Computed properties of PbInAlF6 (P312)

This crystal was derived from CaInAlF6 (P312) by replacing Ca by Pb.

Method
Structure relaxed by r2SCAN in the program VASP. Also run on that structure: the hybrid HSE06 (VASP). Relaxed separately: PBEsol (GPAW).

Computing times, on virtual CPUs of a shared Intel Xeon server
Method | k-points | One run
r2SCAN (VASP) | 5×5×5 | not given
PBEsol (GPAW) | 5×5×5 | 1.7 min on 2 CPUs
MS2 (VASP) | 5×5×5 | not given
rMS-RPBEl (VASP) | 5×5×5 | not given
DD-r2SCANH (VASP) | 3×3×3 | not given
HSE06 (VASP) | 3×3×3 | not given
HSE06+BSE (VASP) | 5×5×5 | not given
One run is the wall time to compute the 9-atom cell from scratch, at fixed geometry with those k-points, plus any analysis of its bands, orbitals and charges, which differs between methods. One run of DD-r2SCANH (VASP) leaves out the run for its permittivity. The time of a method with +BSE in its name includes its semilocal bands and screening, but not the run whose gap it borrows.

A machine-learned potential finds that this structure, once disturbed, distorts and gains at least 15 meV per atom. Spin-orbit coupling is left out of the properties listed below, though the crystal holds Pb.

Structure
The crystal is trigonal, P312 (No. 149), with a = 5.915 Å, c = 5.221 Å. Its sites are F 6l (0.4105, 0.3278, 0.198); Al 1e (2/3, 1/3, 0); Pb 1a (0, 0, 0); In 1d (1/3, 2/3, 1/2). Al has 6 F at 1.82 Å; In has 6 F at 2.76 Å; Pb has 6 F at 2.45 Å.

Stability
At 0 K, r2SCAN finds it unstable against strain.

Properties
Band gap (eV): r2SCAN gives 3.36, HSE06 gives 4.09, PBEsol gives 3.35
Formation energy (eV/atom): r2SCAN gives −2.918, PBEsol gives −2.636
Volume per atom (Å³): r2SCAN gives 17.57, PBEsol gives 17.71
Harmonic-mean hole mass (m_e): r2SCAN gives 1.77, PBEsol gives 1.57
Highest TO phonon at Γ (cm⁻¹): PBEsol gives 541

In r2SCAN the gap is indirect; the valence edge is mainly In s and F p; the conduction edge is mainly Pb p and F p. rMS-RPBEl in the program VASP disagrees on the volume per atom, giving 19.87 Å³. The hybrid DD-r2SCANH in the program VASP disagrees on the band gap, giving 5.52 eV. Excitons were added by the Bethe-Salpeter equation (HSE06+BSE, in VASP), on PBEsol bands moved rigidly to the gap of HSE06. In tests, such excitons' binding energies lay up to 35% above those of published calculations. The ions are held still. In a polar crystal their screening weakens the real binding, at times severalfold if it is well under 1 eV. The equation's k-mesh and limited bands can put its refractive index 5% off, or 10% near the absorption edge. HSE06's gap is often 1 to 3 eV too narrow in a wide-gap crystal, and about 1 eV in a thin film, which puts the excitons too low by as much, and an index up to 15% too high. In HSE06+BSE, the lowest direct exciton's binding energy is 1.09 eV, the lowest bright exciton's energy is 3.23 eV and the mean refractive index at 589 nm is 1.99. The binding energy counts from the smallest direct gap, and that exciton is bright.